Relaxed structures: NiAl2

Films of NiAl2 were cut with (10-10) or (11-20) faces. Each has the bulk's composition, and bare surfaces. The in-plane lattice was held at the bulk's, and all atoms relaxed.

The (10-10) surface of NiAl2 (P-3m1), 12.0 Å film, relaxed in PBEsol (VASP):
15
Lattice="2.7813 0 0 0 6.0531 0 0 0 24.237" pbc="T T F"
Al 0 3.707 6.815
Al 0 0.364 7.441
Ni 1.391 2.194 8.071
Al 1.391 4.565 9.04
Ni 0 2.902 10.047
Al 1.391 0.985 10.265
Al 0 4.877 11.462
Ni 1.391 3.027 12.118
Al 0 1.176 12.775
Al 1.391 5.068 13.972
Ni 0 3.152 14.19
Al 1.391 1.488 15.197
Ni 1.391 3.859 16.166
Al 0 5.689 16.796
Al 0 2.346 17.422

The (11-20) surface of NiAl2 (P-3m1), 11.1 Å film, relaxed in PBEsol (VASP):
24
Lattice="6.0531 0 0 0 4.8173 0 0 0 22.7315" pbc="T T F"
Al 1.242 0.787 6.461
Al 4.811 4.031 6.461
Ni 3.027 2.409 6.828
Ni 3.027 0 7.911
Al 4.924 1.576 7.865
Al 1.129 3.241 7.865
Al 1.183 0.827 9.275
Al 4.87 3.99 9.275
Ni 3.027 2.409 9.362
Ni 3.027 0 10.674
Al 4.884 1.581 10.676
Al 1.169 3.236 10.676
Al 1.169 0.828 12.055
Ni 3.027 2.409 12.058
Al 4.884 3.99 12.055
Ni 3.027 0 13.369
Al 4.87 1.581 13.457
Al 1.183 3.236 13.457
Ni 3.027 2.409 14.82
Al 1.129 0.832 14.867
Al 4.924 3.985 14.867
Ni 3.027 0 15.903
Al 4.811 1.622 16.271
Al 1.242 3.195 16.271
